Relaxed structures: SnCuO2

The amount of Ga in a sheet of SnCuO2 was varied, by putting it in place of one Cu atom in cells of 36 and 16 atoms. In each cell the atoms and the in-plane lattice relaxed.

A sheet of SnCuO2, relaxed in BLYP (SIESTA):
4
Lattice="3.911 0 0 0 3.911 0 0 0 14.5372" pbc="T T F"
Sn 1.955 1.955 6.47
O 1.955 0 7.683
O 0 1.955 7.683
Cu 0 0 8.082

Ga substituting for Cu in a sheet of SnCuO2, 11.1% Ga, relaxed in PBE (VASP):
36
Lattice="11.5882 0 0 0 11.5882 0 0 0 14.5372" pbc="T T F"
Sn 5.794 1.931 6.517
Sn 1.992 1.992 6.501
Sn 9.596 1.992 6.501
Sn 1.931 5.794 6.517
Sn 5.794 5.794 6.499
Sn 9.657 5.794 6.517
Sn 1.992 9.596 6.501
Sn 9.596 9.596 6.501
Sn 5.794 9.657 6.517
O 1.89 0 7.673
O 5.794 0 7.693
O 9.699 0 7.673
O 0 1.89 7.673
O 3.86 1.935 7.699
O 7.728 1.935 7.699
O 1.935 3.86 7.699
O 5.794 3.863 7.679
O 9.653 3.86 7.699
O 0 5.794 7.693
O 3.863 5.794 7.679
O 7.726 5.794 7.679
O 1.935 7.728 7.699
O 5.794 7.726 7.679
O 9.653 7.728 7.699
O 0 9.699 7.673
O 3.86 9.653 7.699
O 7.728 9.653 7.699
Ga 0 0 8.04
Cu 3.869 0 8.039
Cu 7.719 0 8.039
Cu 0 3.869 8.039
Cu 3.871 3.871 8.028
Cu 7.717 3.871 8.028
Cu 0 7.719 8.039
Cu 3.871 7.717 8.028
Cu 7.717 7.717 8.028

Ga substituting for Cu in a sheet of SnCuO2, 11.1% Ga, relaxed in BLYP (SIESTA):
36
Lattice="11.7981 0 0 0 11.7981 0 0 0 14.5372" pbc="T T F"
Sn 2.019 2.019 6.478
Sn 5.899 1.966 6.482
Sn 9.779 2.019 6.478
Sn 1.966 5.899 6.482
Sn 5.899 5.899 6.462
Sn 9.832 5.899 6.482
Sn 2.019 9.779 6.478
Sn 5.899 9.832 6.482
Sn 9.779 9.779 6.478
O 1.922 0 7.676
O 5.899 0 7.684
O 9.876 0 7.676
O 0 1.922 7.676
O 3.931 1.969 7.689
O 7.867 1.969 7.689
O 1.969 3.931 7.689
O 5.899 3.934 7.667
O 9.829 3.931 7.689
O 0 5.899 7.684
O 3.934 5.899 7.667
O 7.865 5.899 7.667
O 1.969 7.867 7.689
O 5.899 7.865 7.667
O 9.829 7.867 7.689
O 3.931 9.829 7.689
O 7.867 9.829 7.689
O 0 9.876 7.676
Ga 0 0 8.103
Cu 3.946 0 8.086
Cu 7.852 0 8.086
Cu 0 3.946 8.086
Cu 3.942 3.942 8.065
Cu 7.856 3.942 8.065
Cu 0 7.852 8.086
Cu 3.942 7.856 8.065
Cu 7.856 7.856 8.065

Ga substituting for Cu in a sheet of SnCuO2, 25% Ga, relaxed in PBE (VASP):
16
Lattice="7.7809 0 0 0 7.7809 0 0 0 14.5372" pbc="T T F"
Sn 1.996 1.996 6.518
Sn 5.784 1.996 6.518
Sn 1.996 5.784 6.518
Sn 5.784 5.784 6.518
O 1.899 0 7.67
O 5.882 0 7.67
O 0 1.899 7.67
O 3.89 1.947 7.699
O 1.947 3.89 7.699
O 5.834 3.89 7.699
O 3.89 5.834 7.699
O 0 5.882 7.67
Ga 0 0 8.02
Cu 3.89 3.89 7.999
Cu 3.89 0 8.053
Cu 0 3.89 8.053

Ga substituting for Cu in a sheet of SnCuO2, 25% Ga, relaxed in r2SCAN (VASP):
16
Lattice="7.6757 0 0 0 7.6757 0 0 0 14.5372" pbc="T T F"
Sn 1.968 1.968 6.536
Sn 5.707 1.968 6.536
Sn 1.968 5.707 6.536
Sn 5.707 5.707 6.536
O 1.871 0 7.669
O 5.805 0 7.669
O 0 1.871 7.669
O 3.838 1.923 7.697
O 1.923 3.838 7.697
O 5.752 3.838 7.697
O 0 5.805 7.669
O 3.838 5.752 7.697
Ga 0 0 8.004
Cu 3.838 0 8.039
Cu 0 3.838 8.039
Cu 3.838 3.838 7.982

Ga substituting for Cu in a sheet of SnCuO2, 25% Ga, relaxed in BLYP (SIESTA):
16
Lattice="7.922 0 0 0 7.922 0 0 0 14.5372" pbc="T T F"
Sn 2.025 2.025 6.488
Sn 5.897 2.025 6.488
Sn 2.025 5.897 6.488
Sn 5.897 5.897 6.488
O 1.931 0 7.67
O 5.991 0 7.67
O 0 1.931 7.67
O 3.961 1.98 7.683
O 1.98 3.961 7.683
O 5.942 3.961 7.683
O 3.961 5.942 7.683
O 0 5.991 7.67
Cu 3.961 3.961 8.033
Ga 0 0 8.082
Cu 3.961 0 8.097
Cu 0 3.961 8.097
